Orthorhombic HgPb3STe3 from first principles

HgPb3STe3 was derived from Hg4STe3 (Pmm2; itself made from Hg2SSe by substitution) by replacing 75% of the Hg by Zn in an ordered pattern, then replacing Zn by Pb.

The geometry is from PBEsol (420 eV cutoff) under symmetry constraints. Single-point runs followed with the hybrid B3LYP and r2SCAN+SOC. Values from the machine-learned potential PET-OMat-S follow a separate relaxation.

Computing times, on virtual CPUs of a shared Intel Xeon (Granite Rapids) server
Method | k-points | One run
PBEsol | 6×3×4 | 89 s on 1 CPU
r2SCAN+SOC | 6×3×4 | 6.2 min on 2 CPUs
B3LYP | 4×2×3 | 3.2 min on 2 CPUs
PET-OMat-S | n/a | 1.9 s on 1 CPU
One run is the wall time to compute the 8-atom cell from scratch, at fixed geometry with those k-points, plus any analysis of its bands, orbitals and charges, which differs between methods.

The cell's proportions changed by 85% as it relaxed. The B3LYP k-mesh misses a band edge, which was reached by a step of 0.10 eV along the PBEsol bands. The formation energy's elemental references include the S8 molecule.

Property | Method and value
Band gap (eV) | PBEsol gives 0.29, B3LYP gives 1.15, r2SCAN+SOC gives 0.03
Formation energy (eV/atom) | PBEsol gives −0.293, PET-OMat-S gives −0.315
Volume per atom (Å³) | PBEsol gives 31.21, PET-OMat-S gives 33.63
Bulk modulus (GPa) | PBEsol gives 39, PET-OMat-S gives 27
Shear modulus (GPa) | PBEsol gives 21, PET-OMat-S gives 14
Highest TO phonon at Γ (cm⁻¹) | PBEsol gives 220, PET-OMat-S gives 212

At 0 K, PBEsol finds no imaginary vibration at the zone centre.

Orthorhombic, Pmm2 (No. 25), with a = 4.490 Å, b = 12.055 Å, c = 4.612 Å
S 1d (1/2, 1/2, 0.910)
Te 1c (1/2, 0, 0.907), 2g (0, 0.2728, 0.417)
Pb 1a (0, 0, 0.384), 2h (1/2, 0.2667, 0.892)
Hg 1b (0, 1/2, 0.181)

Hg has 2 S at 2.57 and 2 Te at 2.95 Å.